Computed properties of CsLaTe2 (R3m)

CsLaTe2 was derived from CsBiTe2 (R3m) by replacing Bi by La.

Method
VASP relaxed the cell in r2SCAN, with PBE PAW potentials (Te, Cs_sv, La), a 450 eV cutoff, Gaussian smearing of 0.02 eV. That geometry also served for the hybrid HSE06 (VASP).

Computing times, on virtual CPUs of a shared AMD EPYC server
Method | k-points | One run
r2SCAN (VASP) | 7×7×7 | 6.9 min on 1 CPU
revTPSS (VASP) | 7×7×7 | 4.1 min on 1 CPU
HSE06 (VASP) | 4×4×4 | 3.3 min on 6 CPUs
M05 (VASP) | 4×4×4 | 5.2 min on 6 CPUs
One run is the wall time to compute the 4-atom cell from scratch, at fixed geometry with those k-points, plus any analysis of its bands, orbitals and charges, which differs between methods.

Spin-orbit coupling is left out of the properties listed below, though the crystal holds Te. For the thermal conductivity, force constants were fitted to randomly displaced supercells, with k-meshes of their own, for the phonons' Boltzmann equation with three-phonon, four-phonon and isotope scattering. The crystal is perfect, ordered and at its 0 K volume, and conduction and scattering by electrons are left out. With r2SCAN or PBEsol, half of about 90 measured crystals came within a fifth and nine in ten within a factor of 2, not counting the softest and most anharmonic, for which no value is given. Where no program gave Born charges under r2SCAN, PBEsol's were used, which in eleven tests changed a value by up to 4%. A learned potential lacks long-range dipole forces, and is typically 10 to 25% from DFT.

Structure
The crystal is trigonal (R3m). Its primitive cell in fractional coordinates:
a, b, c = 4.746, 4.746, 9.447 Å; α, β, γ = 104.55°, 104.55°, 60°
Te 0.4334 0.4334 0.3003
Te 0.2308 0.2308 0.6923
Cs 0.0007 0.0007 0.0022
La 0.832 0.832 0.4961

Stability
At 0 K, r2SCAN finds no imaginary vibration at the zone centre.

Properties
Band gap (eV): r2SCAN gives 2.09, HSE06 gives 2.37
Formation energy (eV/atom): r2SCAN gives −1.762
Volume per atom (Å³): r2SCAN gives 44.08
Mean lattice thermal conductivity at 300 K (W/(m K)): r2SCAN gives 1.44

In r2SCAN the gap is indirect; the valence edge is mainly Te p; the conduction edge is mainly La d. M05 typically makes a semiconductor's gap 0.8 eV too wide. The hybrid M05 in the program VASP disagrees on the band gap, giving 3.29 eV.